Zr10AgAu (C2/m)

This crystal was derived from Ta5Au (Cmmm) by replacing 50% of the Au by Ag in an ordered pattern, then replacing Ta by Zr.

We optimised the atoms and lattice with plane-wave PBEsol, keeping the symmetry. For comparison we relaxed it with the hybrid HSE06 and r2SCAN.

Computing times, on virtual CPUs of a shared AMD EPYC server
Method | k-points | One run
PBEsol | 6×6×5 | 75 s on 1 CPU
r2SCAN | 6×6×5 | 99 s on 1 CPU
HSE06 | 6×6×5 | 85 s on 8 CPUs
One run is the wall time to compute the 12-atom cell from scratch, at fixed geometry with those k-points, plus any analysis of its bands, orbitals and charges, which differs between methods.

The cell's proportions changed by 72% as it relaxed. HSE06 tends to make a metal's bands too wide and its moments too large, so a GGA is often nearer to measurement. The density of states is a broadened average over interpolated bands, and can be 20% or more from the value at the Fermi level itself.

Property | PBEsol | HSE06 | r2SCAN
Formation energy (eV/atom) | −0.089 | −0.003 | −0.054
Volume per atom (Å³) | 21.00 | 21.97 | 21.87
Bulk modulus (GPa) | 105 | n/a | 100
Density of states within 0.4 eV of E_F (states/eV per atom) | 1.30 | 0.96 | 1.23
Shear modulus (GPa) | 27 | n/a | 29
Debye temperature from elasticity (K) | 224 | n/a | 233
Highest phonon at Γ (cm⁻¹) | 191 | n/a | 194

It has no band gap in PBEsol, and the states at the Fermi level are mainly Zr d. It has none in HSE06 either. The machine-learned potential MACE-MPA-0 has no result, as it relaxes the crystal to another structure.

At 0 K, PBEsol finds it unstable, with imaginary vibration at the zone centre (down to 29i cm⁻¹).

The crystal is monoclinic (C2/m). Its primitive cell in POSCAR format:
Zr10AgAu
1.0
-4.7421 0.0006 3.7043
4.7421 -0.0006 3.7043
2.3697 7.1715 0
Zr Ag Au
10 1 1
Direct
0 0 0
0.5 0.5 0
0.669 0.3261 0.6851
0.1739 0.831 0.6851
0.331 0.6739 0.3149
0.8261 0.169 0.3149
0.8379 0.6621 0.3494
0.3359 0.1641 0.3487
0.6641 0.8359 0.6513
0.1621 0.3379 0.6506
0 0.5 0
0.5 0 0